Crystal record: Sb7AlN4P4 (P3m1)

Sb7AlN4P4 was modelled from In7AlN4P4 (P3m1; itself made from InN by substitution) by replacing In by Sb.

Method
Structure relaxed by r2SCAN in the program VASP. Also run on that structure: the hybrid HSE06 (VASP). Relaxed separately: PBEsol (VASP).

Computing times, on virtual CPUs of a shared Intel Xeon server
Method | k-points | One run
r2SCAN (VASP) | 10×10×2 | 4.8 min on 8 CPUs
PBEsol (VASP) | 10×10×2 | 3 min on 4 CPUs
TASK (VASP) | 10×10×2 | 8.4 min on 4 CPUs
HSE12s (VASP) | 4×4×1 | 6.6 min on 12 CPUs
HSE06 (VASP) | 6×6×1 | 25 min on 16 CPUs
One run is the wall time to compute the 16-atom cell from scratch, at fixed geometry with those k-points, plus any analysis of its bands, orbitals and charges, which differs between methods. Semilocal runs correct the energies, forces and stresses of HSE12s (VASP) for a coarse k-mesh, and a single run's time leaves them out.

An atom moved by 1.4 Å as the cell relaxed, so its bonds may not be those that it was built with. A machine-learned potential finds that this structure, once disturbed, distorts and gains at least 44 meV per atom. Spin-orbit coupling is left out of the properties listed below, though the crystal holds Sb. The formation energy's elemental references include orthorhombic P. A review of the runs doubts the band gap from r2SCAN (VASP), TASK (VASP) and HSE06 (VASP), as the smearing may have much effect on the result.

Properties
Property | r2SCAN | HSE06 | PBEsol
Band gap (eV) | 0.10 | 0.23 | 0.00
Formation energy (eV/atom) | 0.274 | n/a | 0.289
Volume per atom (Å³) | 25.03 | n/a | 23.26

Stability
At 0 K, the machine-learned potential PET-OMat-S finds a vibration that is very soft or unstable. In r2SCAN it is unstable against its elements.

Structure
Trigonal, P3m1 (No. 156), with a = 3.775 Å, c = 32.449 Å
N 1c (2/3, 1/3, 0.2024), 1b (1/3, 2/3, 0.1542), 1c (2/3, 1/3, 0.5239), 1b (1/3, 2/3, 0.5723)
Al 1b (1/3, 2/3, 0.7304)
P 1b (1/3, 2/3, 0.3509), 1c (2/3, 1/3, 0.7112), 1c (2/3, 1/3, 0.9815), 1b (1/3, 2/3, 0.8085)
Sb 1c (2/3, 1/3, 0.1372), 1b (1/3, 2/3, 0.0248), 1c (2/3, 1/3, 0.3942), 1b (1/3, 2/3, 0.2200), 1c (2/3, 1/3, 0.5899), 1b (1/3, 2/3, 0.5069), 1c (2/3, 1/3, 0.8518)